Computed properties of LiSr2PO (P4/mmm)

LiSr2PO was derived from LiSr2AsO (P4/mmm) by replacing As by P.

Method
The geometry is from HSE06 (VASP, 520 eV cutoff) under symmetry constraints. Values from r2SCAN (VASP) and the machine-learned potential SevenNet-0+D3(BJ) follow a separate relaxation.

Computing times, on virtual CPUs of a shared Intel Xeon server
Method | k-points | One run
HSE06 (VASP) | 5×5×5 | 7.1 min on 8 CPUs
r2SCAN (VASP) | 6×6×7 | 68 s on 1 CPU
SCAN (VASP) | 6×6×7 | 92 s on 1 CPU
B1WC (VASP) | 3×3×4 | 2.5 min on 1 CPU
SevenNet-0+D3(BJ) | n/a | under 1 s on 1 CPU
One run is the wall time to compute the 5-atom cell from scratch, at fixed geometry with those k-points, plus any analysis of its bands, orbitals and charges, which differs between methods. Semilocal runs correct the energies, forces and stresses of HSE06 (VASP) for a coarse k-mesh, and a single run's time leaves them out.

A machine-learned potential finds that this structure, once disturbed, distorts and gains at least 6 meV per atom. The formation energy's elemental references include orthorhombic P.

Structure
The crystal is tetragonal (P4/mmm). Its primitive cell in POSCAR format:
LiSr2PO
1.0
4.9842 0 0
0 4.9842 0
0 0 4.0981
Li O P Sr
1 1 1 2
Direct
0 0 0
0 0 0.5
0.5 0.5 0
0 0.5 0.5
0.5 0 0.5

Sr has 2 O at 2.49 and 4 P at 3.23 Å.

Properties
Property | HSE06 | r2SCAN | SevenNet-0+D3(BJ)
Band gap (eV) | 0.65 | 0.37 | n/a
Formation energy (eV/atom) | −1.694 | −1.827 | −1.690
Volume per atom (Å³) | 20.36 | 20.49 | 20.24
Bulk modulus (GPa) | n/a | n/a | 59
Harmonic-mean electron mass (m_e) | n/a | 0.231 | n/a
Harmonic-mean hole mass (m_e) | n/a | 0.22 | n/a

In HSE06 the valence edge is mainly P p; the conduction edge is mainly Sr d. All-electron AM05 in the program Elk disagrees on the band gap, giving 0.00 eV. Local-orbital PBEsol+D3(BJ) in the program SIESTA disagrees on the band gap, giving 0.00 eV.

Stability
At 0 K, PBEsol in the program VASP finds no imaginary vibration at the zone centre, though SevenNet-0+D3(BJ) finds it unstable, with imaginary vibration in a supercell of 80 atoms (down to 62i cm⁻¹).